Relaxed structures: CoCu2Au3In6

In CoCu2Au3In6, every Au atom was replaced by Pd or Ag. Each began in the structure of CoCu2Au3In6, and the atoms and the lattice relaxed within its symmetry.

CoCu2Pd3In6 (P2/m), held on the lattice of CoCu2Au3In6, spin-polarized, relaxed in PBE:
{"group": "P2/m", "cell": {"a": 5.474, "b": 9.341, "c": 5.618, "beta": 118.12}, "sites": [["Co", "1d", 0.5, 0, 0], ["Cu", "1c", 0, 0, 0.5], ["Cu", "1h", 0.5, 0.5, 0.5], ["In", "1a", 0, 0, 0], ["In", "1b", 0, 0.5, 0], ["In", "4o", 0.3384, 0.2446, 0.6857], ["Pd", "1e", 0.5, 0.5, 0], ["Pd", "1f", 0, 0.5, 0.5], ["Pd", "1g", 0.5, 0, 0.5]]}
